Relaxed structures: HfTiO4

Films of HfTiO4 with (100) faces were cut to different thicknesses. Each has the bulk's composition, and bare surfaces. Indices refer to the conventional cell of the ordered crystal (C2). On the tetragonal axes of the simpler crystal in which Ti and Hf aren't told apart, (100) is of the type {112}. The in-plane lattice was held at the bulk's, and all atoms relaxed.

The (100) surface of HfTiO4 (C2), 4.9 Å film, relaxed in PBEsol (VASP):
12
Lattice="5.6792 0 0 0 5.5058 0 0 0 17.5377" pbc="T T F"
O 3.191 2.447 6.735
O 0.194 3.273 6.749
Hf 1.527 2.215 7.754
Ti 4.414 3.26 7.775
O 1.417 0.328 8.331
O 4.24 4.994 8.505
O 5.373 2.241 9.032
O 2.517 3.081 9.206
Ti 5.199 0.507 9.763
Hf 2.407 4.968 9.784
O 3.74 0.52 10.789
O 0.743 5.2 10.803
